Crystal record: CsCoCrO4 (Pmmn)

The starting structure is that of KCo2O4 (Pmmn), with the Co on one of its sites replaced by Cr, and K replaced by Cs.

Method
VASP relaxed the atoms and the lattice in PBE+U, with PBE PAW potentials (O, Cr_pv, Co, Cs_sv), a 520 eV cutoff, Gaussian smearing of 0.05 eV, U = 3.7 eV on Cr d, U = 3.32 eV on Co d and 4×2×5 k-points along the computed cell's own vectors. r2SCAN was run once at that geometry, with no U, from the same starting spins. Its potential for Cr has the 3p shell in the core. The spins are collinear and spin–orbit coupling is left out, so no moment has an orbital part. An atom's moment is the part within a sphere round it, so the atoms' moments needn't add up to the cell's. In a test, such moments on V to Ni lay typically 0.2 to 0.4 μB from measured ordered moments. In a test, a search of spin orders like the one below ended with antiparallel spins for three in four known antiferromagnets, and with parallel ones for seven in eight ferromagnets.

Computing times, on virtual CPUs of a shared Intel Xeon server
Method | k-points | Work | Runs | Total CPU time
PBE+U (VASP) | 4×2×5 | 1 cell of 28 atoms, relaxed | 13 | 29 h
r2SCAN (VASP) | 4×2×5 | 1 cell of 28 atoms, fixed geometry | 1 | 3.4 h
A total includes any relaxation, mostly from another method's geometry, and further runs for band edges, spin states, other properties or references, whose cells and meshes can differ.

The PBE+U formation energy is against the pure elements, each relaxed by the same method but with no U on Cr or Co. It includes the fitted corrections of Wang et al. (2021) that the Materials Project uses: −0.687 eV for each O, −1.999 eV for each Cr and −1.638 eV for each Co. In a test on known compounds, such values lay typically 0.05 eV per atom from measured enthalpies, and over 0.18 in one case of ten. It doesn't show whether the crystal is stable against other compounds.

Structure
The crystal is orthorhombic (Pmmn). Its 28-atom cell in POSCAR format:
CsCoCrO4
1.0
5.8163 0 0
0 14.0299 0
0 0 5.0087
O Cr Co Cs
16 4 4 4
Direct
0.5 0.8204 0.1648
0.5 0.1796 0.1648
0.5 0.678 0.8308
0.5 0.322 0.8308
0.2509 0.8205 0.666
0.2509 0.1795 0.666
0.2491 0.6795 0.334
0.2491 0.3205 0.334
0 0.822 0.1692
0 0.178 0.1692
0 0.6796 0.8352
0 0.3204 0.8352
0.7491 0.8205 0.666
0.7491 0.1795 0.666
0.7509 0.6795 0.334
0.7509 0.3205 0.334
0.25 0.25 0
0.25 0.75 0
0.75 0.75 0
0.75 0.25 0
0.5 0.2508 0.5003
0.5 0.7492 0.5003
0 0.2492 0.4997
0 0.7508 0.4997
0.5 0 0.4343
0.5 0.5 0.1264
0 0 0.8736
0 0.5 0.5657

Spin moments in μB, in the same order of atoms:
PBE+U: −0.05 −0.05 −0.04 −0.04 −0.04 −0.04 −0.04 −0.04 −0.04 −0.04 −0.05 −0.05 −0.04 −0.04 −0.04 −0.04 2.13 2.13 2.13 2.13 0.02 0.02 0.02 0.02 0.00 0.00 0.00 0.00
r2SCAN: −0.06 −0.06 −0.06 −0.06 −0.05 −0.05 −0.05 −0.05 −0.06 −0.06 −0.06 −0.06 −0.05 −0.05 −0.05 −0.05 2.38 2.38 2.38 2.38 −0.19 −0.19 −0.19 −0.19 0.00 0.00 0.00 0.00

Results
Net spin moment of the 28-atom cell: PBE+U gives 8.00 μB, r2SCAN gives 8.00 μB
Formation energy: PBE+U gives −1.772 eV/atom
Volume: PBE+U gives 14.60 Å³ per atom

In PBE+U the state given has parallel spins, and a gap at the computed k-points. Its spins started with sizes of 4 μB on Cr and 0.6 μB on Co. The crystal was first relaxed from a start with parallel spins, and two other patterns of signs were then tried at that geometry. The first state is the one given. The nearest other had antiparallel spins that cancel, and lay within 1 meV per atom of Cr of it, above or below. So small a difference leaves the true order open. The same was done from high starting moments on Co, which ended 61 meV per atom higher, with up to 2.8 μB on Co. The relaxation kept the symmetry of the atoms and their starting spins. Any distortions of under 0.02 Å were then averaged out.